Relaxed structures: MgCdZn2Te4

Biaxial strain was applied to MgCdZn2Te4 in the (001) plane. Positive strain is tensile. Indices refer to the conventional cell of the ordered crystal (Cm). The atoms and the rest of the lattice relaxed, so that the only stress is the imposed one.

MgCdZn2Te4 (Cm), relaxed in r2SCAN (VASP):
{"group": "Cm", "cell": {"a": 14.771, "b": 4.443, "c": 7.767, "beta": 99.76}, "sites": [["Cd", "2a", 0.0031, 0.5, 0.5054], ["Mg", "2a", 0.2473, 0.5, 0.2456], ["Te", "2a", 0.1801, 0, 0.0491], ["Te", "2a", 0.1975, 0.5, 0.5773], ["Te", "2a", 0.4343, 0, 0.8244], ["Te", "2a", 0.4383, 0.5, 0.2968], ["Zn", "2a", 0.2517, 0, 0.7575], ["Zn", "2a", 0.4978, 0.5, 0.9939]]}

MgCdZn2Te4 (Cm), relaxed in LDA (CP2K):
{"group": "Cm", "cell": {"a": 14.572, "b": 4.385, "c": 7.669, "beta": 99.76}, "sites": [["Cd", "2a", 0.003, 0.5, 0.5075], ["Mg", "2a", 0.2474, 0.5, 0.2452], ["Te", "2a", 0.1793, 0, 0.0455], ["Te", "2a", 0.1972, 0.5, 0.5788], ["Te", "2a", 0.434, 0, 0.8253], ["Te", "2a", 0.44, 0.5, 0.2982], ["Zn", "2a", 0.2518, 0, 0.7557], ["Zn", "2a", 0.4973, 0.5, 0.9938]]}

MgCdZn2Te4 (Cm), -1.5% biaxial strain in the (001) plane, relaxed in r2SCAN (VASP):
{"group": "Cm", "cell": {"a": 14.548, "b": 4.377, "c": 7.866, "beta": 98.89}, "sites": [["Cd", "2a", 0.0025, 0.5, 0.5066], ["Mg", "2a", 0.2465, 0.5, 0.2458], ["Te", "2a", 0.1807, 0, 0.0479], ["Te", "2a", 0.1983, 0.5, 0.5761], ["Te", "2a", 0.4348, 0, 0.8244], ["Te", "2a", 0.4386, 0.5, 0.2965], ["Zn", "2a", 0.2512, 0, 0.7571], ["Zn", "2a", 0.4974, 0.5, 0.9955]]}

MgCdZn2Te4 (Cm), -1.5% biaxial strain in the (001) plane, relaxed in PBEsol (GPAW):
{"group": "Cm", "cell": {"a": 14.416, "b": 4.336, "c": 7.802, "beta": 98.84}, "sites": [["Cd", "2a", 0.0024, 0.5, 0.5074], ["Mg", "2a", 0.2466, 0.5, 0.2465], ["Te", "2a", 0.1803, 0, 0.0457], ["Te", "2a", 0.1976, 0.5, 0.5774], ["Te", "2a", 0.4347, 0, 0.8239], ["Te", "2a", 0.4401, 0.5, 0.2981], ["Zn", "2a", 0.2512, 0, 0.7561], ["Zn", "2a", 0.4971, 0.5, 0.995]]}

MgCdZn2Te4 (Cm), -1.5% biaxial strain in the (001) plane, relaxed in LDA (CP2K):
{"group": "Cm", "cell": {"a": 14.353, "b": 4.318, "c": 7.769, "beta": 98.87}, "sites": [["Cd", "2a", 0.0021, 0.5, 0.5083], ["Mg", "2a", 0.2469, 0.5, 0.2461], ["Te", "2a", 0.1801, 0, 0.045], ["Te", "2a", 0.1978, 0.5, 0.5779], ["Te", "2a", 0.4344, 0, 0.825], ["Te", "2a", 0.4405, 0.5, 0.2974], ["Zn", "2a", 0.2512, 0, 0.7558], ["Zn", "2a", 0.497, 0.5, 0.9946]]}

MgCdZn2Te4 (Cm), -0.75% biaxial strain in the (001) plane, relaxed in r2SCAN (VASP):
{"group": "Cm", "cell": {"a": 14.659, "b": 4.41, "c": 7.817, "beta": 99.32}, "sites": [["Cd", "2a", 0.0029, 0.5, 0.5064], ["Mg", "2a", 0.2469, 0.5, 0.2453], ["Te", "2a", 0.1804, 0, 0.0482], ["Te", "2a", 0.1979, 0.5, 0.5763], ["Te", "2a", 0.4345, 0, 0.8246], ["Te", "2a", 0.4385, 0.5, 0.297], ["Zn", "2a", 0.2514, 0, 0.7569], ["Zn", "2a", 0.4975, 0.5, 0.9952]]}

MgCdZn2Te4 (Cm), -0.75% biaxial strain in the (001) plane, relaxed in PBEsol (GPAW):
{"group": "Cm", "cell": {"a": 14.525, "b": 4.369, "c": 7.751, "beta": 99.27}, "sites": [["Cd", "2a", 0.0028, 0.5, 0.5072], ["Mg", "2a", 0.2471, 0.5, 0.2459], ["Te", "2a", 0.1799, 0, 0.046], ["Te", "2a", 0.1972, 0.5, 0.5777], ["Te", "2a", 0.4344, 0, 0.8241], ["Te", "2a", 0.44, 0.5, 0.2986], ["Zn", "2a", 0.2514, 0, 0.7559], ["Zn", "2a", 0.4973, 0.5, 0.9947]]}

MgCdZn2Te4 (Cm), -0.75% biaxial strain in the (001) plane, relaxed in LDA (CP2K):
{"group": "Cm", "cell": {"a": 14.462, "b": 4.351, "c": 7.72, "beta": 99.31}, "sites": [["Cd", "2a", 0.0025, 0.5, 0.5075], ["Mg", "2a", 0.2471, 0.5, 0.2461], ["Te", "2a", 0.1797, 0, 0.0454], ["Te", "2a", 0.1974, 0.5, 0.5786], ["Te", "2a", 0.4342, 0, 0.8249], ["Te", "2a", 0.4402, 0.5, 0.2975], ["Zn", "2a", 0.2516, 0, 0.7559], ["Zn", "2a", 0.4972, 0.5, 0.994]]}

MgCdZn2Te4 (Cm), +0.75% biaxial strain in the (001) plane, relaxed in r2SCAN (VASP):
{"group": "Cm", "cell": {"a": 14.881, "b": 4.477, "c": 7.72, "beta": 100.22}, "sites": [["Cd", "2a", 0.4966, 0, 0.4945], ["Mg", "2a", 0.2525, 0, 0.7553], ["Te", "2a", 0.062, 0, 0.7024], ["Te", "2a", 0.0659, 0.5, 0.1751], ["Te", "2a", 0.3028, 0, 0.4228], ["Te", "2a", 0.3202, 0.5, 0.951], ["Zn", "2a", 0.002, 0, 0.0058], ["Zn", "2a", 0.248, 0.5, 0.2431]]}

MgCdZn2Te4 (Cm), +0.75% biaxial strain in the (001) plane, relaxed in PBEsol (GPAW):
{"group": "Cm", "cell": {"a": 14.745, "b": 4.435, "c": 7.652, "beta": 100.2}, "sites": [["Cd", "2a", 0.0036, 0.5, 0.5067], ["Mg", "2a", 0.248, 0.5, 0.2447], ["Te", "2a", 0.1791, 0, 0.0467], ["Te", "2a", 0.1966, 0.5, 0.5781], ["Te", "2a", 0.4338, 0, 0.8245], ["Te", "2a", 0.4397, 0.5, 0.2995], ["Zn", "2a", 0.2517, 0, 0.7558], ["Zn", "2a", 0.4975, 0.5, 0.994]]}

MgCdZn2Te4 (Cm), +0.75% biaxial strain in the (001) plane, relaxed in LDA (CP2K):
{"group": "Cm", "cell": {"a": 14.68, "b": 4.417, "c": 7.622, "beta": 100.22}, "sites": [["Cd", "2a", 0.4966, 0, 0.493], ["Mg", "2a", 0.2524, 0, 0.755], ["Te", "2a", 0.0602, 0, 0.7016], ["Te", "2a", 0.0662, 0.5, 0.1747], ["Te", "2a", 0.3031, 0, 0.4207], ["Te", "2a", 0.3211, 0.5, 0.9542], ["Zn", "2a", 0.0025, 0, 0.0066], ["Zn", "2a", 0.2479, 0.5, 0.2442]]}

MgCdZn2Te4 (Cm), +1.5% biaxial strain in the (001) plane, relaxed in r2SCAN (VASP):
{"group": "Cm", "cell": {"a": 14.992, "b": 4.51, "c": 7.672, "beta": 100.71}, "sites": [["Cd", "2a", 0.004, 0.5, 0.506], ["Mg", "2a", 0.2481, 0.5, 0.2436], ["Te", "2a", 0.1794, 0, 0.049], ["Te", "2a", 0.1971, 0.5, 0.5768], ["Te", "2a", 0.4338, 0, 0.8253], ["Te", "2a", 0.4381, 0.5, 0.2987], ["Zn", "2a", 0.2518, 0, 0.7561], ["Zn", "2a", 0.4978, 0.5, 0.9945]]}

MgCdZn2Te4 (Cm), +1.5% biaxial strain in the (001) plane, relaxed in PBEsol (GPAW):
{"group": "Cm", "cell": {"a": 14.855, "b": 4.468, "c": 7.604, "beta": 100.7}, "sites": [["Cd", "2a", 0.0039, 0.5, 0.5065], ["Mg", "2a", 0.2484, 0.5, 0.2442], ["Te", "2a", 0.1788, 0, 0.047], ["Te", "2a", 0.1963, 0.5, 0.5784], ["Te", "2a", 0.4336, 0, 0.8246], ["Te", "2a", 0.4396, 0.5, 0.2999], ["Zn", "2a", 0.2518, 0, 0.7557], ["Zn", "2a", 0.4976, 0.5, 0.9937]]}

MgCdZn2Te4 (Cm), +1.5% biaxial strain in the (001) plane, relaxed in LDA (CP2K):
{"group": "Cm", "cell": {"a": 14.79, "b": 4.449, "c": 7.575, "beta": 100.71}, "sites": [["Cd", "2a", 0.0037, 0.5, 0.5061], ["Mg", "2a", 0.2474, 0.5, 0.245], ["Te", "2a", 0.1787, 0, 0.0461], ["Te", "2a", 0.1967, 0.5, 0.5802], ["Te", "2a", 0.4338, 0, 0.8252], ["Te", "2a", 0.4395, 0.5, 0.2984], ["Zn", "2a", 0.2525, 0, 0.7561], ["Zn", "2a", 0.4977, 0.5, 0.993]]}

MgCdZn2Te4 (Cm), +1.5% biaxial strain in the (001) plane, other dimensions held, relaxed in r2SCAN (VASP):
{"group": "Cm", "cell": {"a": 14.991, "b": 4.51, "c": 7.771, "beta": 99.9}, "sites": [["Cd", "2a", 0.4962, 0, 0.4949], ["Mg", "2a", 0.2521, 0, 0.7558], ["Te", "2a", 0.0617, 0, 0.7018], ["Te", "2a", 0.066, 0.5, 0.1753], ["Te", "2a", 0.3027, 0, 0.4226], ["Te", "2a", 0.3204, 0.5, 0.9506], ["Zn", "2a", 0.0024, 0, 0.006], ["Zn", "2a", 0.2483, 0.5, 0.2429]]}

MgCdZn2Te4 (Cm), +1.5% biaxial strain in the (001) plane, other dimensions held, relaxed in PBEsol (GPAW):
{"group": "Cm", "cell": {"a": 14.855, "b": 4.468, "c": 7.705, "beta": 99.87}, "sites": [["Cd", "2a", 0.0037, 0.5, 0.5062], ["Mg", "2a", 0.248, 0.5, 0.2443], ["Te", "2a", 0.179, 0, 0.0467], ["Te", "2a", 0.1965, 0.5, 0.5784], ["Te", "2a", 0.4338, 0, 0.8246], ["Te", "2a", 0.4398, 0.5, 0.3001], ["Zn", "2a", 0.2518, 0, 0.7556], ["Zn", "2a", 0.4975, 0.5, 0.9942]]}
